Sn6S2Se3Te (C2/m)

Sn6S2Se3Te was modelled from Pb6S2Se3Te (C2/m) by replacing Pb by Sn.

Method
The geometry is from PBEsol (our DFT code, 420 eV cutoff) under symmetry constraints. Values from the machine-learned potential PET-OMat-S follow a separate relaxation.

Computing times, on virtual CPUs of a shared AMD EPYC server
Method | k-points | One run
PBEsol (our DFT code) | 6×3×6 | 62 s on 1 CPU
r2SCAN (GPAW) | 6×3×6 | not given
MGGAC (VASP) | 6×3×6 | not given
PET-OMat-S | n/a | under 1 s on 1 CPU
One run is the wall time to compute the 12-atom cell from scratch, at fixed geometry with those k-points, plus any analysis of its bands, orbitals and charges, which differs between methods.

The formation energy's elemental references include the S8 molecule.

Structure
The crystal is monoclinic (C2/m). Its primitive cell in extended XYZ format, in Å:
12
Lattice="0 4.2013 0 -1.9488 0 8.1521 9.1642 -2.1007 -0.0067" pbc="T T T"
S 4.737 0 5.431
S 2.479 2.101 2.715
Se -0.974 0 4.076
Se 5.862 0 1.386
Se 1.354 2.101 6.759
Te 0 0 0
Sn 2.004 0 4.717
Sn 5.212 2.101 3.429
Sn 2.987 0 0.782
Sn 4.229 2.101 7.364
Sn 7.665 0 5.982
Sn -0.45 2.101 2.164

Properties
Property | PBEsol | PET-OMat-S
Formation energy (eV/atom) | −0.413 | −0.395
Volume per atom (Å³) | 26.15 | 28.09
Bulk modulus (GPa) | 54 | 32
Shear modulus (GPa) | 28 | 19
Debye temperature from elasticity (K) | 241 | 199
Highest TO phonon at Γ (cm⁻¹) | 173 | 182

It has no band gap in PBEsol.

Stability
The polar vibrations of monochalcogenides of Ge, Sn or Pb are sensitive to the pseudopotential, the basis and, with a narrow gap or none, the k-mesh. Under one functional, two programs can differ on them by tens of cm⁻¹, and even on whether the cell is stable, so a difference between methods needn't come from the functional. At 0 K, PBEsol finds a vibration that is very soft or unstable.